Trigonal Ti4Co9 from first principles

The starting structure is a calculated one from the Open Quantum Materials Database.

PBEsol: plane-wave DFT, gave the structure
SevenNet-l3i5: machine-learned potential, relaxed for itself

Computing times, on virtual CPUs of a shared Intel Xeon server
Method | k-points | One run
PBEsol | 8×8×8 | 1.7 min on 6 CPUs
r2SCAN | 8×8×8 | 1.9 min on 4 CPUs
SevenNet-l3i5 | n/a | 1 s on 1 CPU
PBEsol+DMFT (w2dynamics) | 8×8×8 | not given
One run is the wall time to compute the 13-atom cell from scratch, at fixed geometry with those k-points, plus any analysis of its bands, orbitals and charges, which differs between methods. DMFT's k-points and times are for primitive cells, which can have fewer atoms, and one run covers its bands and all the iterations of its loop.

The density of states is a broadened average over interpolated bands, and can be 20% or more from the value at the Fermi level itself. The spins were started parallel, and another order may lie lower.

Trigonal, R-3m (No. 166, hexagonal axes), with a = 4.656 Å, c = 24.478 Å
Ti 6c (0, 0, 0.1643), 6c (0, 0, 0.3553)
Co 3a (0, 0, 0), 6c (0, 0, 0.4537), 18h (0.3393, 0.1696, 0.0775)

At 0 K, PBEsol finds no imaginary vibration at the zone centre.

Property | PBEsol | SevenNet-l3i5
Formation energy (eV/atom) | −0.257 | −0.296
Spin moment per atom (μB) | 0.49 | n/a
Volume per atom (Å³) | 11.78 | 12.19
Bulk modulus (GPa) | n/a | 179
Density of states within 0.4 eV of E_F (states/eV per atom) | 1.33 | n/a
Highest phonon at Γ (cm⁻¹) | 354 | 359

It has no band gap in PBEsol, and the states at the Fermi level are mainly Co d and Ti d. Dynamical mean-field theory (PBEsol+DMFT in w2dynamics; U = 7.3 eV and J = 0.88 eV on Co d; U = 3.7 eV and J = 0.57 eV on Ti d) describes the paramagnet at 600 K. Such results depend on U and J. The paramagnet is a Fermi liquid. It has a mass enhancement of 1.7 and unscreened d moments of up to 0.7 μB.